Relaxed structures: Fe2CoSn

One point defect at a time was put into Fe2CoSn: Sn-on-Co antisite; Co-on-Sn antisite. The perfect cell has 32 atoms. Its lattice was held, and the atoms relaxed.

A neutral Sn-on-Co antisite in Fe2CoSn (F-43m), 32-atom cell, spin-polarized, relaxed in PBEsol:
{"group": "F-43m", "cell": {"a": 11.779}, "sites": [["Co", "4c", 0.25, 0.25, 0.25], ["Co", "24f", 0, 0, 0.2526], ["Fe", "4a", 0, 0, 0], ["Fe", "4b", 0, 0, 0.5], ["Fe", "16e", 0.1213, 0.1213, 0.6213], ["Fe", "16e", 0.1268, 0.1268, 0.1268], ["Fe", "24g", 0.0036, 0.25, 0.75], ["Sn", "4d", 0.25, 0.25, 0.75], ["Sn", "16e", 0.1168, 0.1168, 0.8832], ["Sn", "16e", 0.1258, 0.1258, 0.3742]]}

A neutral Sn-on-Co antisite in Fe2CoSn (F-43m), 32-atom cell, spin-polarized, relaxed in r2SCAN:
{"group": "F-43m", "cell": {"a": 11.944}, "sites": [["Co", "4c", 0.25, 0.25, 0.25], ["Co", "24f", 0, 0, 0.2528], ["Fe", "4a", 0, 0, 0], ["Fe", "4b", 0, 0, 0.5], ["Fe", "16e", 0.1195, 0.1195, 0.6195], ["Fe", "16e", 0.1264, 0.1264, 0.1264], ["Fe", "24g", 0.0048, 0.25, 0.75], ["Sn", "4d", 0.25, 0.25, 0.75], ["Sn", "16e", 0.1162, 0.1162, 0.8838], ["Sn", "16e", 0.1269, 0.1269, 0.3731]]}

A neutral Co-on-Sn antisite in Fe2CoSn (F-43m), 32-atom cell, spin-polarized, relaxed in PBEsol:
{"group": "F-43m", "cell": {"a": 11.779}, "sites": [["Co", "4a", 0, 0, 0], ["Co", "16e", 0.1212, 0.1212, 0.8788], ["Co", "16e", 0.1261, 0.1261, 0.3739], ["Fe", "4c", 0.25, 0.25, 0.25], ["Fe", "4d", 0.25, 0.25, 0.75], ["Fe", "16e", 0.1163, 0.1163, 0.1163], ["Fe", "16e", 0.1254, 0.1254, 0.6254], ["Fe", "24f", 0, 0, 0.2469], ["Sn", "4b", 0, 0, 0.5], ["Sn", "24g", 0.0003, 0.25, 0.25]]}

A neutral Co-on-Sn antisite in Fe2CoSn (F-43m), 32-atom cell, spin-polarized, relaxed in r2SCAN:
{"group": "F-43m", "cell": {"a": 11.944}, "sites": [["Co", "4a", 0, 0, 0], ["Co", "16e", 0.1177, 0.1177, 0.8823], ["Co", "16e", 0.1268, 0.1268, 0.3732], ["Fe", "4c", 0.25, 0.25, 0.25], ["Fe", "4d", 0.25, 0.25, 0.75], ["Fe", "16e", 0.1164, 0.1164, 0.1164], ["Fe", "16e", 0.1255, 0.1255, 0.6255], ["Fe", "24f", 0, 0, 0.2517], ["Sn", "4b", 0, 0, 0.5], ["Sn", "24g", 0.0013, 0.25, 0.75]]}
